Relaxed structures: Li9Bi2Sb

Films of Li9Bi2Sb with (001) faces were cut to different thicknesses. Each has the bulk's composition, and bare surfaces. Indices refer to the conventional cell of the ordered crystal (Immm). On the cubic axes of the simpler crystal in which Sb and Bi aren't told apart, (001) is of the type {110}. The in-plane lattice was held at the bulk's, and all atoms relaxed.

Li9Bi2Sb (Immm), relaxed in BLYP (VASP):
{"group": "Immm", "cell": {"a": 4.788, "b": 6.738, "c": 14.359}, "sites": [["Bi", "4i", 0, 0, 0.3335], ["Li", "2d", 0, 0.5, 0], ["Li", "4h", 0, 0.2597, 0.5], ["Li", "4j", 0, 0.5, 0.3278], ["Li", "8l", 0, 0.2451, 0.163], ["Sb", "2a", 0, 0, 0]]}

Li9Bi2Sb (Immm), relaxed in r2SCAN+D3(BJ) (our DFT code):
{"group": "Immm", "cell": {"a": 4.643, "b": 6.546, "c": 13.922}, "sites": [["Bi", "4i", 0, 0, 0.3336], ["Li", "2d", 0, 0.5, 0], ["Li", "4h", 0, 0.2561, 0.5], ["Li", "4j", 0, 0.5, 0.3316], ["Li", "8l", 0, 0.2471, 0.1645], ["Sb", "2a", 0, 0, 0]]}

The (001) surface of Li9Bi2Sb (Immm), 7.0 Å film, relaxed in r2SCAN (our DFT code):
12
Lattice="4.7075 0 0 0 6.6351 0 0 0 17.7232" pbc="T T F"
Bi 0 0 6.426
Li 2.354 1.439 6.519
Li 2.354 5.196 6.519
Li 0 3.318 6.961
Li 2.354 0 8.862
Li 0 1.457 8.862
Sb 2.354 3.318 8.862
Li 0 5.178 8.862
Li 0 3.318 10.762
Li 2.354 1.439 11.204
Li 2.354 5.196 11.204
Bi 0 0 11.298

The (001) surface of Li9Bi2Sb (Immm), 7.0 Å film, relaxed in PBEsol (our DFT code):
12
Lattice="4.6726 0 0 0 6.5798 0 0 0 17.7232" pbc="T T F"
Bi 0 0 6.434
Li 2.336 1.443 6.548
Li 2.336 5.137 6.548
Li 0 3.29 6.946
Li 2.336 0 8.862
Li 0 1.456 8.862
Sb 2.336 3.29 8.862
Li 0 5.124 8.862
Li 0 3.29 10.777
Li 2.336 1.443 11.175
Li 2.336 5.137 11.175
Bi 0 0 11.289

The (001) surface of Li9Bi2Sb (Immm), 7.0 Å film, relaxed in r2SCAN+D3(BJ) (our DFT code):
12
Lattice="4.6432 0 0 0 6.547 0 0 0 17.7232" pbc="T T F"
Bi 0 0 6.434
Li 2.322 1.434 6.534
Li 2.322 5.113 6.534
Li 0 3.274 6.954
Li 2.322 0 8.862
Li 0 1.45 8.862
Sb 2.322 3.274 8.862
Li 0 5.097 8.862
Li 0 3.274 10.769
Li 2.322 1.434 11.19
Li 2.322 5.113 11.19
Bi 0 0 11.29

The (001) surface of Li9Bi2Sb (Immm), 14.0 Å film, relaxed in r2SCAN (our DFT code):
24
Lattice="4.7075 0 0 0 6.6351 0 0 0 24.7233" pbc="T T F"
Li 2.354 1.464 6.402
Li 2.354 5.171 6.402
Bi 0 0 6.514
Li 0 3.318 6.834
Li 2.354 0 8.674
Sb 2.354 3.318 8.656
Li 0 1.626 8.909
Li 0 5.009 8.909
Li 2.354 1.688 11.038
Li 2.354 4.947 11.038
Bi 0 0 11.278
Li 0 3.318 11.388
Li 2.354 0 13.335
Bi 2.354 3.318 13.446
Li 0 1.63 13.685
Li 0 5.005 13.685
Li 2.354 1.692 15.815
Li 2.354 4.943 15.815
Li 0 3.318 16.05
Sb 0 0 16.067
Li 2.354 0 17.889
Bi 2.354 3.318 18.209
Li 0 1.854 18.322
Li 0 4.781 18.322

The (001) surface of Li9Bi2Sb (Immm), 14.0 Å film, relaxed in PBEsol (our DFT code):
24
Lattice="4.6726 0 0 0 6.5798 0 0 0 24.7233" pbc="T T F"
Li 2.336 1.465 6.451
Li 2.336 5.115 6.451
Bi 0 0 6.562
Li 0 3.29 6.853
Li 2.336 0 8.719
Sb 2.336 3.29 8.687
Li 0 1.621 8.941
Li 0 4.959 8.941
Li 2.336 1.672 11.049
Li 2.336 4.908 11.049
Bi 0 0 11.288
Li 0 3.29 11.368
Li 2.336 0 13.355
Bi 2.336 3.29 13.436
Li 0 1.618 13.675
Li 0 4.962 13.675
Li 2.336 1.669 15.782
Li 2.336 4.911 15.782
Sb 0 0 16.037
Li 0 3.29 16.005
Li 2.336 0 17.87
Bi 2.336 3.29 18.161
Li 0 1.825 18.273
Li 0 4.754 18.273

The (001) surface of Li9Bi2Sb (Immm), 14.0 Å film, relaxed in r2SCAN+D3(BJ) (our DFT code):
24
Lattice="4.6432 0 0 0 6.547 0 0 0 24.7233" pbc="T T F"
Li 2.322 1.456 6.467
Li 2.322 5.091 6.467
Bi 0 0 6.564
Li 0 3.274 6.886
Li 2.322 0 8.734
Sb 2.322 3.274 8.719
Li 0 1.604 8.949
Li 0 4.943 8.949
Li 2.322 1.657 11.069
Li 2.322 4.89 11.069
Bi 0 0 11.287
Li 0 3.274 11.358
Li 2.322 0 13.365
Bi 2.322 3.274 13.436
Li 0 1.616 13.654
Li 0 4.931 13.654
Li 2.322 1.67 15.774
Li 2.322 4.877 15.774
Sb 0 0 16.005
Li 0 3.274 15.989
Li 2.322 0 17.837
Bi 2.322 3.274 18.159
Li 0 1.817 18.257
Li 0 4.73 18.257

The (001) surface of Li9Bi2Sb (Immm), 21.0 Å film, relaxed in r2SCAN (our DFT code):
36
Lattice="4.7075 0 0 0 6.6351 0 0 0 31.7234" pbc="T T F"
Li 2.354 1.457 6.412
Li 2.354 5.178 6.412
Bi 0 0 6.476
Li 0 3.318 6.809
Li 2.354 0 8.704
Sb 2.354 3.318 8.67
Li 0 1.611 8.863
Li 0 5.024 8.863
Li 2.354 1.671 11.068
Li 2.354 4.964 11.068
Bi 0 0 11.212
Li 0 3.318 11.252
Li 2.354 0 13.429
Bi 2.354 3.318 13.489
Li 0 1.629 13.567
Li 0 5.006 13.567
Sb 0 0 15.862
Li 2.354 1.6 15.862
Li 0 3.318 15.862
Li 2.354 5.035 15.862
Li 0 1.629 18.157
Bi 2.354 3.318 18.234
Li 0 5.006 18.157
Li 2.354 0 18.294
Bi 0 0 20.511
Li 0 3.318 20.472
Li 2.354 1.671 20.656
Li 2.354 4.964 20.656
Li 0 1.611 22.861
Li 0 5.024 22.861
Li 2.354 0 23.019
Sb 2.354 3.318 23.053
Li 0 3.318 24.915
Bi 0 0 25.248
Li 2.354 1.457 25.311
Li 2.354 5.178 25.311

The (001) surface of Li9Bi2Sb (Immm), 21.0 Å film, relaxed in PBEsol (our DFT code):
36
Lattice="4.6726 0 0 0 6.5798 0 0 0 31.7234" pbc="T T F"
Bi 0 0 6.545
Li 2.336 1.46 6.48
Li 2.336 5.12 6.48
Li 0 3.29 6.848
Sb 2.336 3.29 8.721
Li 2.336 0 8.762
Li 0 1.609 8.919
Li 0 4.971 8.919
Li 2.336 1.659 11.098
Li 2.336 4.921 11.098
Bi 0 0 11.247
Li 0 3.29 11.278
Li 2.336 0 13.454
Bi 2.336 3.29 13.506
Li 0 1.617 13.586
Li 0 4.963 13.586
Sb 0 0 15.862
Li 2.336 1.585 15.862
Li 0 3.29 15.862
Li 2.336 4.995 15.862
Li 0 1.617 18.137
Li 0 4.963 18.137
Bi 2.336 3.29 18.217
Li 2.336 0 18.27
Li 0 3.29 20.446
Bi 0 0 20.476
Li 2.336 1.659 20.625
Li 2.336 4.921 20.625
Li 0 1.609 22.805
Li 0 4.971 22.805
Li 2.336 0 22.962
Sb 2.336 3.29 23.003
Li 0 3.29 24.875
Bi 0 0 25.179
Li 2.336 1.46 25.244
Li 2.336 5.12 25.244

The (001) surface of Li9Bi2Sb (Immm), 21.0 Å film, relaxed in BLYP (VASP):
36
Lattice="4.7881 0 0 0 6.7378 0 0 0 31.7234" pbc="T T F"
Li 2.394 1.475 6.236
Li 2.394 5.263 6.236
Bi 0 0 6.29
Li 0 3.369 6.657
Li 2.394 0 8.521
Sb 2.394 3.369 8.499
Li 0 1.642 8.737
Li 0 5.095 8.737
Li 2.394 1.714 10.928
Li 2.394 5.024 10.928
Bi 0 0 11.13
Li 0 3.369 11.276
Li 2.394 0 13.291
Bi 2.394 3.369 13.437
Li 0 1.63 13.552
Li 0 5.108 13.552
Sb 0 0 15.862
Li 2.394 1.591 15.862
Li 0 3.369 15.862
Li 2.394 5.147 15.862
Li 0 1.63 18.171
Li 0 5.108 18.171
Bi 2.394 3.369 18.286
Li 2.394 0 18.432
Li 0 3.369 20.447
Bi 0 0 20.593
Li 2.394 1.714 20.795
Li 2.394 5.024 20.795
Li 0 1.642 22.986
Li 0 5.095 22.986
Li 2.394 0 23.203
Sb 2.394 3.369 23.225
Li 0 3.369 25.066
Bi 0 0 25.434
Li 2.394 1.475 25.488
Li 2.394 5.263 25.488

The (001) surface of Li9Bi2Sb (Immm), 21.0 Å film, relaxed in r2SCAN+D3(BJ) (our DFT code):
36
Lattice="4.6432 0 0 0 6.547 0 0 0 31.7234" pbc="T T F"
Li 2.322 1.453 6.503
Li 2.322 5.094 6.503
Bi 0 0 6.561
Li 0 3.274 6.894
Li 2.322 0 8.786
Sb 2.322 3.274 8.762
Li 0 1.594 8.942
Li 0 4.953 8.942
Li 2.322 1.646 11.128
Li 2.322 4.901 11.128
Bi 0 0 11.263
Li 0 3.274 11.29
Li 2.322 0 13.471
Bi 2.322 3.274 13.518
Li 0 1.612 13.59
Li 0 4.935 13.59
Sb 0 0 15.862
Li 2.322 1.583 15.862
Li 0 3.274 15.862
Li 2.322 4.964 15.862
Li 0 1.612 18.133
Li 0 4.935 18.133
Bi 2.322 3.274 18.205
Li 2.322 0 18.252
Li 0 3.274 20.433
Bi 0 0 20.46
Li 2.322 1.646 20.596
Li 2.322 4.901 20.596
Li 0 1.594 22.781
Li 0 4.953 22.781
Li 2.322 0 22.938
Sb 2.322 3.274 22.962
Li 0 3.274 24.829
Bi 0 0 25.162
Li 2.322 1.453 25.22
Li 2.322 5.094 25.22
